Crystal record: NbWSi (Pnma)

NbWSi was modelled from HfWSi (Pnma) by replacing Hf by Nb.

The DFT code relaxed the cell in r2SCAN, with the DFT code's soft PAW datasets, plane waves to 500 eV, Gaussian smearing of 0.1 eV. A copy was also relaxed with the hybrid HSE06, PBEsol and the machine-learned potential PET-OMat-S.

Computing times, on virtual CPUs of a shared Intel Xeon server
Method | k-points | One run
r2SCAN | 5×9×4 | 2.2 min on 2 CPUs
PBEsol | 5×9×4 | 1.7 min on 1 CPU
r2SCAN+SOC | 5×9×4 | 2.4 min on 4 CPUs
HSE06 | 5×9×4 | 3 min on 6 CPUs
HISS | 5×9×4 | 7 min on 12 CPUs
PET-OMat-S | n/a | under 1 s on 1 CPU
One run is the wall time to compute the 12-atom cell from scratch, at fixed geometry with those k-points, plus any analysis of its bands, orbitals and charges, which differs between methods.

HSE06 tends to make a metal's bands too wide and its moments too large, so a GGA is often nearer to measurement. The density of states is a broadened average over interpolated bands, and can be 20% or more from the value at the Fermi level itself.

Property | r2SCAN | HSE06 | PBEsol | PET-OMat-S
Formation energy (eV/atom) | −0.438 | −0.473 | −0.456 | −0.423
Volume per atom (Å³) | 15.53 | 15.39 | 15.31 | 15.79
Bulk modulus (GPa) | n/a | 247 | 240 | 218
Density of states within 0.4 eV of E_F (states/eV per atom) | 0.58 | 0.48 | 0.61 | n/a
Shear modulus (GPa) | n/a | 115 | 104 | 111
Debye temperature from elasticity (K) | n/a | 433 | 412 | 427
Highest phonon at Γ (cm⁻¹) | 454 | 462 | 456 | 437

It has no band gap in r2SCAN, and the states at the Fermi level are mainly Nb d and W d. It has none in HSE06 or HISS either.

At 0 K, r2SCAN finds no imaginary vibration at the zone centre.

{"space_group": "Pnma (No. 62)", "abc_angstrom": [6.78, 3.408, 8.064], "angles": [90, 90, 90], "sites": [["Si", "4c", 0.255, 0.25, 0.1427], ["Nb", "4c", 0.0382, 0.25, 0.8375], ["W", "4c", 0.1367, 0.25, 0.4387]]}